InFeO3 (R-3c)

InFeO3 was derived from LaAlO3 (R-3c) by replacing La by Y, then replacing Y by In, then replacing Al by Fe.

VASP relaxed the cell in PBEsol, with PBE PAW potentials (O, Fe, In_d), a 520 eV cutoff, Gaussian smearing of 0.1 eV. That geometry also served for r2SCAN (VASP) and RPBE (Quantum ESPRESSO). A copy was also relaxed with the machine-learned potential SevenNet-0.

Computing times, on virtual CPUs of a shared server
Method | k-points | One run
PBEsol (VASP) | 7×7×7 | not given
RPBE (Quantum ESPRESSO) | 7×7×7 | 3.4 min on 4 CPUs
r2SCAN (VASP) | 7×7×7 | not given
SevenNet-0 | n/a | under 1 s on 1 CPU
One run is the wall time to compute the 10-atom cell from scratch, at fixed geometry with those k-points, plus any analysis of its bands, orbitals and charges, which differs between methods.

A machine-learned potential finds that this structure, once disturbed, distorts and gains at least 63 meV per atom. The density of states is a broadened average over interpolated bands, and can be 20% or more from the value at the Fermi level itself. PBEsol often misses the gap of magnetic compounds like this one. Bulk InFeO3 was computed with parallel spins. At its relaxed geometry under PBEsol, the lower of two antiparallel starts ends about 85 meV per magnetic atom higher, and no other order was tried.

{"space_group": "R-3c (No. 167, hexagonal axes)", "abc_angstrom": [5.302, 5.302, 12.549], "angles": [90, 90, 120], "sites": [["O", "18e", 0, 0.395, 0.25], ["Fe", "6b", 0, 0, 0], ["In", "6a", 0, 0, 0.25]]}

Property | Method and value
Formation energy (eV/atom) | PBEsol gives −1.355
Spin moment per atom (μB) | PBEsol gives 0.49, r2SCAN gives 0.91, RPBE gives 0.54
Volume per atom (Å³) | PBEsol gives 10.18, SevenNet-0 gives 11.70
Bulk modulus (GPa) | SevenNet-0 gives 133
Density of states at E_F (states/eV per atom) | PBEsol gives 0.60, r2SCAN gives 0.33, RPBE gives 0.60

It has no band gap in PBEsol, and the states at the Fermi level are mainly Fe d.

At 0 K, SevenNet-0 finds it unstable, with imaginary vibration at the zone centre (down to 152i cm⁻¹).